Relaxed structures: Si2GeN4

In Si2GeN4, one N atom in 16 (site 4 of 4) was replaced by C or S. All runs used one cell of 28 atoms, in which the atoms and the lattice relaxed.

C substituting for N (site 4 of 4) in Si2GeN4 (P21/m), 1 in 16, spin-polarized, relaxed in PBE (VASP):
28
Lattice="0 0 6.0043 7.833 -0.0053 0 -3.9211 6.8054 0" pbc="T T T"
Ge 5.357 1.153 0.751
Si 2.266 1.61 0.751
N -0.98 2.289 0.751
N 3.881 2.265 0.751
Si 4.149 3.98 0.751
C 2.491 4.737 0.751
N -1.492 6.678 0.751
N 1.429 2.064 2.247
N 5.368 0.131 2.267
Si -0.183 2.771 2.253
N 0.034 4.499 2.275
N 4.925 4.483 2.261
Si 1.63 5.202 2.289
Ge -1.437 5.628 2.257
Ge 5.337 1.205 3.753
Si 2.257 1.623 3.753
N -0.97 2.278 3.753
N 3.852 2.319 3.753
Si 4.085 4.047 3.753
N 2.488 4.769 3.753
N -1.492 6.694 3.753
N 5.368 0.131 5.238
N 0.034 4.499 5.23
N 4.925 4.483 5.245
Si 1.63 5.202 5.216
Ge -1.437 5.628 5.249
N 1.429 2.064 5.258
Si -0.183 2.771 5.252

S substituting for N (site 4 of 4) in Si2GeN4 (P21/m), 1 in 16, spin-polarized, relaxed in PBE (VASP):
28
Lattice="0 0 6.0454 7.917 -0.1093 0 -4.0541 6.9597 0" pbc="T T T"
Ge 5.377 1.112 0.756
Si 2.231 1.552 0.756
N 3.854 2.219 0.756
N -1.029 2.343 0.756
Si 4.327 3.858 0.756
S 2.661 5.173 0.756
N -1.623 6.76 0.756
N -0.02 4.539 2.247
N 5.306 0.147 2.303
N 1.388 2.025 2.26
Si -0.212 2.798 2.264
N 5.018 4.356 2.288
Ge -1.494 5.702 2.272
Si 1.448 5.404 2.585
Ge 5.32 1.22 3.778
Si 2.218 1.567 3.778
N -1.005 2.321 3.778
N 3.809 2.287 3.778
Si 4.127 3.983 3.778
N 2.586 4.796 3.778
N -1.641 6.772 3.778
Si 1.448 5.404 4.972
N 5.306 0.147 5.254
N 1.388 2.025 5.297
Si -0.212 2.798 5.292
N 5.018 4.356 5.268
N -0.02 4.539 5.31
Ge -1.494 5.702 5.284
